Relaxed structures: Hf3NbN4

In Hf3NbN4, one Hf atom in 12 was replaced by Zr or Mo. All runs used one cell of 32 atoms, in which the atoms and the lattice relaxed.

Zr substituting for Hf in Hf3NbN4 (Pm-3m), 1 in 12, relaxed in PBE (Quantum ESPRESSO):
{"group": "I4/mmm", "cell": {"a": 9.034, "c": 9.034}, "sites": [["Hf", "2b", 0, 0, 0.5], ["Hf", "4c", 0, 0.5, 0], ["Hf", "16n", 0, 0.2492, 0.2488], ["N", "4d", 0, 0.5, 0.25], ["N", "4e", 0, 0, 0.2538], ["N", "8f", 0.25, 0.25, 0.25], ["N", "8i", 0, 0.2535, 0], ["N", "8j", 0, 0.2503, 0.5], ["Nb", "8h", 0.2499, 0.2499, 0], ["Zr", "2a", 0, 0, 0]]}

Mo substituting for Hf in Hf3NbN4 (Pm-3m), 1 in 12, relaxed in PBE (Quantum ESPRESSO):
{"group": "Fmm2", "cell": {"a": 9.001, "b": 12.759, "c": 12.709}, "sites": [["Hf", "4a", 0, 0, 0.7539], ["Hf", "8c", 0, 0.2484, 0.0054], ["Hf", "16e", 0.2462, 0.1239, 0.3772], ["Hf", "16e", 0.2475, 0.1245, 0.1286], ["Mo", "4a", 0, 0, 0.2654], ["N", "8b", 0.25, 0.25, 0.0021], ["N", "8b", 0.25, 0.25, 0.2536], ["N", "8c", 0, 0.1207, 0.1297], ["N", "8c", 0, 0.1213, 0.6247], ["N", "8c", 0, 0.1272, 0.8765], ["N", "8c", 0, 0.1323, 0.3788], ["N", "8d", 0.2476, 0, 0.753], ["N", "8d", 0.2499, 0, 0.5032], ["Nb", "4a", 0, 0, 0.4947], ["Nb", "4a", 0, 0, 0.9975], ["Nb", "8c", 0, 0.2472, 0.7491]]}
